Relaxed structures: Ta2Se

One point defect at a time was put into Ta2Se: Se vacancy; Ta vacancy (8-fold site); B interstitial. The perfect cell has 24 atoms. Its lattice was held, and the atoms relaxed.

A neutral Se vacancy in Ta2Se (P4/nmm), 24-atom cell, relaxed in r2SCAN+D3(BJ) (VASP):
{"group": "I4mm", "cell": {"a": 6.734, "c": 19.821}, "sites": [["Se", "2a", 0, 0, 0.0692], ["Se", "4b", 0, 0.5, 0.0701], ["Se", "8c", 0.2489, 0.2489, 0.4323], ["Ta", "2a", 0, 0, 0.2107], ["Ta", "2a", 0, 0, 0.3713], ["Ta", "2a", 0, 0, 0.7079], ["Ta", "2a", 0, 0, 0.8696], ["Ta", "4b", 0, 0.5, 0.2117], ["Ta", "4b", 0, 0.5, 0.3706], ["Ta", "8c", 0.2463, 0.2463, 0.6302], ["Ta", "8c", 0.2497, 0.2497, 0.7883]]}

A neutral Se vacancy in Ta2Se (P4/nmm), 24-atom cell, relaxed in PBE+D3(BJ) (VASP):
{"group": "I4mm", "cell": {"a": 6.731, "c": 19.247}, "sites": [["Se", "2a", 0, 0, 0.0637], ["Se", "4b", 0, 0.5, 0.0642], ["Se", "8c", 0.2477, 0.2477, 0.4382], ["Ta", "2a", 0, 0, 0.2093], ["Ta", "2a", 0, 0, 0.3746], ["Ta", "2a", 0, 0, 0.7067], ["Ta", "2a", 0, 0, 0.8739], ["Ta", "4b", 0, 0.5, 0.2104], ["Ta", "4b", 0, 0.5, 0.3744], ["Ta", "8c", 0.2456, 0.2456, 0.6255], ["Ta", "8c", 0.2495, 0.2495, 0.789]]}

A neutral Ta vacancy (8-fold site) in Ta2Se (P4/nmm), 24-atom cell, relaxed in r2SCAN+D3(BJ) (VASP):
{"group": "I4mm", "cell": {"a": 6.734, "c": 19.821}, "sites": [["Se", "2a", 0, 0, 0.1828], ["Se", "2a", 0, 0, 0.6824], ["Se", "4b", 0, 0.5, 0.1818], ["Se", "8c", 0.2478, 0.2478, 0.3231], ["Ta", "2a", 0, 0, 0.039], ["Ta", "2a", 0, 0, 0.5391], ["Ta", "2a", 0, 0, 0.8734], ["Ta", "4b", 0, 0.5, 0.0379], ["Ta", "4b", 0, 0.5, 0.3763], ["Ta", "8c", 0.2469, 0.2469, 0.4606], ["Ta", "8c", 0.2489, 0.2489, 0.1204]]}

A neutral Ta vacancy (8-fold site) in Ta2Se (P4/nmm), 24-atom cell, relaxed in PBE+D3(BJ) (VASP):
{"group": "I4mm", "cell": {"a": 6.731, "c": 19.247}, "sites": [["Se", "2a", 0, 0, 0.1872], ["Se", "2a", 0, 0, 0.6894], ["Se", "4b", 0, 0.5, 0.1873], ["Se", "8c", 0.245, 0.245, 0.318], ["Ta", "2a", 0, 0, 0.0389], ["Ta", "2a", 0, 0, 0.54], ["Ta", "2a", 0, 0, 0.8675], ["Ta", "4b", 0, 0.5, 0.0385], ["Ta", "4b", 0, 0.5, 0.3724], ["Ta", "8c", 0.2467, 0.2467, 0.4595], ["Ta", "8c", 0.2498, 0.2498, 0.1238]]}

A neutral B interstitial in Ta2Se (P4/nmm), 24-atom cell, relaxed in r2SCAN+D3(BJ) (VASP):
{"group": "Imm2", "cell": {"a": 6.734, "b": 6.734, "c": 19.821}, "sites": [["B", "2b", 0, 0.5, 0.2952], ["Se", "4c", 0.2396, 0, 0.4362], ["Se", "4c", 0.2469, 0, 0.9385], ["Se", "4d", 0, 0.2496, 0.5686], ["Se", "4d", 0, 0.2513, 0.0721], ["Ta", "4c", 0.1968, 0, 0.7927], ["Ta", "4c", 0.2463, 0, 0.6322], ["Ta", "4c", 0.2481, 0.5, 0.7917], ["Ta", "4c", 0.2482, 0.5, 0.6293], ["Ta", "4d", 0, 0.2556, 0.2156], ["Ta", "4d", 0, 0.2581, 0.3719], ["Ta", "4d", 0, 0.2596, 0.7102], ["Ta", "4d", 0, 0.2604, 0.8808]]}

A neutral B interstitial in Ta2Se (P4/nmm), 24-atom cell, relaxed in PBE+D3(BJ) (VASP):
{"group": "Imm2", "cell": {"a": 6.731, "b": 6.731, "c": 19.247}, "sites": [["B", "2b", 0, 0.5, 0.2962], ["Se", "4c", 0.2391, 0, 0.4414], ["Se", "4c", 0.2472, 0, 0.9437], ["Se", "4d", 0, 0.2495, 0.5636], ["Se", "4d", 0, 0.2526, 0.0663], ["Ta", "4c", 0.1969, 0, 0.7938], ["Ta", "4c", 0.2465, 0, 0.6282], ["Ta", "4c", 0.2483, 0.5, 0.7926], ["Ta", "4c", 0.2493, 0.5, 0.6251], ["Ta", "4d", 0, 0.2549, 0.2146], ["Ta", "4d", 0, 0.258, 0.3758], ["Ta", "4d", 0, 0.2602, 0.7092], ["Ta", "4d", 0, 0.261, 0.885]]}
